Relaxed structures: VNbO4

Films of VNbO4 with (100) faces were cut to different thicknesses. Each has the bulk's composition, and bare surfaces. The in-plane lattice was held at the bulk's, and all atoms relaxed.

The (100) surface of VNbO4 (P-421m), 4.7 Å film, spin-polarized, relaxed in PBE (VASP):
12
Lattice="4.7229 0 0 0 5.9785 0 0 0 17.2977" pbc="T T F"
O 2.872 0.781 6.399
O 3.245 3.718 6.476
Nb 2.638 5.186 7.396
V 2.549 2.246 7.599
O 1.389 3.732 8.233
O 1.474 0.723 8.475
O 3.836 5.256 8.823
O 3.751 2.246 9.065
V 0.188 3.732 9.699
Nb 0.277 0.793 9.902
O 0.884 2.26 10.821
O 0.511 5.198 10.899

The (100) surface of VNbO4 (P-421m), 7.1 Å film, spin-polarized, relaxed in PBE (VASP):
18
Lattice="4.7229 0 0 0 5.9785 0 0 0 19.6593" pbc="T T F"
O 2.858 0.748 6.46
O 2.976 3.734 6.452
V 2.329 2.259 7.544
Nb 2.506 5.197 7.488
O 1.235 0.698 8.323
O 1.252 3.716 8.282
O 3.629 2.254 8.904
O 3.744 5.232 8.925
Nb 0 0.909 9.83
V 0 3.699 9.83
O 0.979 5.232 10.734
O 1.094 2.254 10.755
O 3.488 0.698 11.336
O 3.471 3.716 11.377
V 2.394 2.259 12.115
Nb 2.216 5.197 12.171
O 1.865 0.748 13.199
O 1.747 3.734 13.207

The (100) surface of VNbO4 (P-421m), 9.4 Å film, spin-polarized, relaxed in PBE (VASP):
24
Lattice="4.7229 0 0 0 5.9785 0 0 0 22.0208" pbc="T T F"
O 2.88 0.757 6.413
O 3.115 3.728 6.473
V 2.461 2.243 7.537
Nb 2.578 5.2 7.466
O 1.353 3.709 8.25
O 1.341 0.733 8.352
O 3.75 2.225 8.874
O 3.823 5.234 8.873
V 0.085 3.686 9.75
Nb 0.144 0.86 9.886
O 1.006 5.242 10.722
O 1.079 2.255 10.779
O 3.44 3.723 11.241
O 3.367 0.736 11.299
Nb 2.505 5.118 12.135
V 2.447 2.293 12.271
O 1.461 0.744 13.148
O 1.389 3.754 13.147
O 3.703 5.246 13.669
O 3.714 2.27 13.77
V 0.1 3.736 14.483
Nb 0.217 0.779 14.554
O 0.754 2.25 15.548
O 0.519 5.222 15.607
